Relaxed structures: RbLaIrO4

Biaxial strain was applied to RbLaIrO4 in the (100) plane. Positive strain is tensile. Indices refer to the conventional cell of the ordered crystal (I4mm). The atoms and the rest of the lattice relaxed, so that the only stress is the imposed one.

RbLaIrO4 (I4mm), -1% biaxial strain in the (100) plane, relaxed in PBE (Quantum ESPRESSO):
{"group": "Imm2", "cell": {"a": 3.943, "b": 4.042, "c": 12.697}, "sites": [["Ir", "2b", 0, 0.5, 0.0085], ["La", "2b", 0, 0.5, 0.3519], ["O", "2a", 0, 0, 0.4903], ["O", "2a", 0, 0, 0.98], ["O", "2b", 0, 0.5, 0.1734], ["O", "2b", 0, 0.5, 0.8482], ["Rb", "2b", 0, 0.5, 0.6476]]}

RbLaIrO4 (I4mm), +1% biaxial strain in the (100) plane, relaxed in PBE (Quantum ESPRESSO):
{"group": "Imm2", "cell": {"a": 3.912, "b": 4.022, "c": 12.954}, "sites": [["Ir", "2b", 0, 0.5, 0.9915], ["La", "2b", 0, 0.5, 0.6493], ["O", "2a", 0, 0, 0.021], ["O", "2a", 0, 0, 0.5089], ["O", "2b", 0, 0.5, 0.1505], ["O", "2b", 0, 0.5, 0.827], ["Rb", "2b", 0, 0.5, 0.3517]]}

RbLaIrO4 (I4mm), +2% biaxial strain in the (100) plane, relaxed in PBE (Quantum ESPRESSO):
{"group": "Imm2", "cell": {"a": 3.889, "b": 4.062, "c": 13.082}, "sites": [["Ir", "2a", 0, 0, 0.9917], ["La", "2a", 0, 0, 0.65], ["O", "2a", 0, 0, 0.1498], ["O", "2a", 0, 0, 0.8271], ["O", "2b", 0, 0.5, 0.0218], ["O", "2b", 0, 0.5, 0.5079], ["Rb", "2a", 0, 0, 0.3517]]}

RbLaIrO4 (I4mm), +2% biaxial strain in the (100) plane, other dimensions held, relaxed in PBE (Quantum ESPRESSO):
{"group": "Imm2", "cell": {"a": 3.982, "b": 4.062, "c": 13.082}, "sites": [["Ir", "2b", 0, 0.5, 0.9918], ["La", "2b", 0, 0.5, 0.6484], ["O", "2a", 0, 0, 0.0211], ["O", "2a", 0, 0, 0.5106], ["O", "2b", 0, 0.5, 0.1493], ["O", "2b", 0, 0.5, 0.8271], ["Rb", "2b", 0, 0.5, 0.3516]]}
